Relaxed structures: TaVSe5

Hydrostatic pressure was applied to TaVSe5. The atoms and the lattice relaxed at each pressure.

TaVSe5 (I4mm), at 4.5 GPa, relaxed in PBEsol:
{"group": "I4mm", "cell": {"a": 6.608, "c": 10.273}, "sites": [["Se", "2a", 0, 0, 0.9962], ["Se", "8c", 0.2439, 0.2439, 0.7501], ["Ta", "2a", 0, 0, 0.2198], ["V", "2a", 0, 0, 0.7835]]}
